Relaxed structures: Cd3GeI8

Biaxial strain was applied to Cd3GeI8 in the (0001) plane. Positive strain is tensile. The atoms and the rest of the lattice relaxed, so that the only stress is the imposed one.

Cd3GeI8 (R-3m), relaxed in LDA (VASP):
{"group": "R-3m", "cell": {"a": 8.332, "c": 20.169}, "sites": [["Cd", "9d", 0, 0.5, 0.5], ["Ge", "3b", 0, 0, 0.5], ["I", "6c", 0, 0, 0.2502], ["I", "18h", 0.0009, 0.5004, 0.7481]]}

Cd3GeI8 (R-3m), relaxed in vdW-DF-cx (SIESTA):
{"group": "R-3m", "cell": {"a": 8.446, "c": 20.618}, "sites": [["Cd", "9d", 0, 0.5, 0.5], ["Ge", "3b", 0, 0, 0.5], ["I", "6c", 0, 0, 0.2506], ["I", "18h", 0.002, 0.501, 0.7477]]}

Cd3GeI8 (R-3m), -0.5% biaxial strain in the (0001) plane, relaxed in r2SCAN+rVV10 (our DFT code):
{"group": "R-3m", "cell": {"a": 8.439, "c": 20.851}, "sites": [["Cd", "9d", 0, 0.5, 0.5], ["Ge", "3b", 0, 0, 0.5], ["I", "6c", 0, 0, 0.2492], ["I", "18h", 0.0004, 0.5002, 0.7496]]}

Cd3GeI8 (R-3m), -0.5% biaxial strain in the (0001) plane, relaxed in rVV10 (our DFT code):
{"group": "R-3m", "cell": {"a": 8.567, "c": 20.698}, "sites": [["Cd", "9d", 0, 0.5, 0.5], ["Ge", "3b", 0, 0, 0.5], ["I", "6c", 0, 0, 0.2513], ["I", "18h", 0.0008, 0.5004, 0.7473]]}

Cd3GeI8 (R-3m), +0.5% biaxial strain in the (0001) plane, relaxed in r2SCAN+rVV10 (our DFT code):
{"group": "R-3m", "cell": {"a": 8.523, "c": 20.699}, "sites": [["Cd", "9d", 0, 0.5, 0.5], ["Ge", "3b", 0, 0, 0.5], ["I", "6c", 0, 0, 0.249], ["I", "18h", 0.0007, 0.5003, 0.75]]}

Cd3GeI8 (R-3m), +0.5% biaxial strain in the (0001) plane, relaxed in rVV10 (our DFT code):
{"group": "R-3m", "cell": {"a": 8.653, "c": 20.531}, "sites": [["Cd", "9d", 0, 0.5, 0.5], ["Ge", "3b", 0, 0, 0.5], ["I", "6c", 0, 0, 0.2511], ["I", "18h", 0.0011, 0.5005, 0.7476]]}

Cd3GeI8 (R-3m), +1% biaxial strain in the (0001) plane, relaxed in r2SCAN+rVV10 (our DFT code):
{"group": "R-3m", "cell": {"a": 8.566, "c": 20.62}, "sites": [["Cd", "9d", 0, 0.5, 0.5], ["Ge", "3b", 0, 0, 0.5], ["I", "6c", 0, 0, 0.2488], ["I", "18h", 0.0008, 0.5004, 0.7501]]}

Cd3GeI8 (R-3m), +1% biaxial strain in the (0001) plane, relaxed in rVV10 (our DFT code):
{"group": "R-3m", "cell": {"a": 8.696, "c": 20.445}, "sites": [["Cd", "9d", 0, 0.5, 0.5], ["Ge", "3b", 0, 0, 0.5], ["I", "6c", 0, 0, 0.251], ["I", "18h", 0.0012, 0.5006, 0.7477]]}

Cd3GeI8 (R-3m), +1% biaxial strain in the (0001) plane, relaxed in LDA (VASP):
{"group": "R-3m", "cell": {"a": 8.415, "c": 20.003}, "sites": [["Cd", "9d", 0, 0.5, 0.5], ["Ge", "3b", 0, 0, 0.5], ["I", "6c", 0, 0, 0.25], ["I", "18h", 0.0012, 0.5006, 0.7484]]}

Cd3GeI8 (R-3m), +1% biaxial strain in the (0001) plane, relaxed in vdW-DF-cx (SIESTA):
{"group": "R-3m", "cell": {"a": 8.531, "c": 20.469}, "sites": [["Cd", "9d", 0, 0.5, 0.5], ["Ge", "3b", 0, 0, 0.5], ["I", "6c", 0, 0, 0.2504], ["I", "18h", 0.0022, 0.5011, 0.7481]]}

Cd3GeI8 (R-3m), +1% biaxial strain in the (0001) plane, other dimensions held, relaxed in r2SCAN+rVV10 (our DFT code):
{"group": "R-3m", "cell": {"a": 8.566, "c": 20.775}, "sites": [["Cd", "9d", 0, 0.5, 0.5], ["Ge", "3b", 0, 0, 0.5], ["I", "6c", 0, 0, 0.2484], ["I", "18h", 0.0008, 0.5004, 0.7506]]}

Cd3GeI8 (R-3m), +1% biaxial strain in the (0001) plane, other dimensions held, relaxed in rVV10 (our DFT code):
{"group": "R-3m", "cell": {"a": 8.696, "c": 20.614}, "sites": [["Cd", "9d", 0, 0.5, 0.5], ["Ge", "3b", 0, 0, 0.5], ["I", "6c", 0, 0, 0.2505], ["I", "18h", 0.0012, 0.5006, 0.7482]]}
